Relaxed structures: ScZrAuZn

In ScZrAuZn, one Zr atom in 8 was replaced by Mn, Y or Ta. All runs used one cell of 32 atoms, in which the atoms and the lattice relaxed.

ScZrAuZn (P4mm), relaxed in PBEsol:
{"group": "P4mm", "cell": {"a": 3.326, "c": 6.66}, "sites": [["Au", "1b", 0.5, 0.5, 0.2415], ["Sc", "1a", 0, 0, 0.9996], ["Zn", "1b", 0.5, 0.5, 0.7592], ["Zr", "1a", 0, 0, 0.5107]]}

Mn substituting for Zr in ScZrAuZn (P4mm), 1 in 8, spin-polarized, relaxed in PBEsol:
{"group": "I4mm", "cell": {"a": 9.455, "c": 13.054}, "sites": [["Au", "8d", 0, 0.2461, 0.6236], ["Au", "8d", 0, 0.2491, 0.1246], ["Mn", "2a", 0, 0, 0.7543], ["Sc", "2a", 0, 0, 0.5034], ["Sc", "2a", 0, 0, 0.9985], ["Sc", "4b", 0, 0.5, 0.4994], ["Sc", "8c", 0.2499, 0.2499, 0.4993], ["Zn", "8d", 0, 0.2392, 0.8745], ["Zn", "8d", 0, 0.2474, 0.3781], ["Zr", "2a", 0, 0, 0.2546], ["Zr", "4b", 0, 0.5, 0.257], ["Zr", "8c", 0.2467, 0.2467, 0.755]]}

Y substituting for Zr in ScZrAuZn (P4mm), 1 in 8, relaxed in PBEsol:
{"group": "I4mm", "cell": {"a": 9.472, "c": 13.283}, "sites": [["Au", "8d", 0, 0.2561, 0.1202], ["Au", "8d", 0, 0.26, 0.6203], ["Sc", "2a", 0, 0, 0.0049], ["Sc", "2a", 0, 0, 0.4995], ["Sc", "4b", 0, 0.5, 0.4965], ["Sc", "8c", 0.2497, 0.2497, 0.9998], ["Y", "2a", 0, 0, 0.7488], ["Zn", "8d", 0, 0.248, 0.3806], ["Zn", "8d", 0, 0.2483, 0.8806], ["Zr", "2a", 0, 0, 0.2539], ["Zr", "4b", 0, 0.5, 0.2575], ["Zr", "8c", 0.2457, 0.2457, 0.2556]]}

Ta substituting for Zr in ScZrAuZn (P4mm), 1 in 8, relaxed in PBEsol:
{"group": "I4mm", "cell": {"a": 9.28, "c": 13.578}, "sites": [["Au", "8d", 0, 0.2456, 0.3843], ["Au", "8d", 0, 0.2486, 0.8763], ["Sc", "2a", 0, 0, 0.0016], ["Sc", "2a", 0, 0, 0.5009], ["Sc", "4b", 0, 0.5, 0.4995], ["Sc", "8c", 0.2499, 0.2499, 0.9995], ["Ta", "2a", 0, 0, 0.2396], ["Zn", "8d", 0, 0.2486, 0.1196], ["Zn", "8d", 0, 0.2497, 0.6215], ["Zr", "2a", 0, 0, 0.7441], ["Zr", "4b", 0, 0.5, 0.2446], ["Zr", "8c", 0.241, 0.241, 0.2442]]}
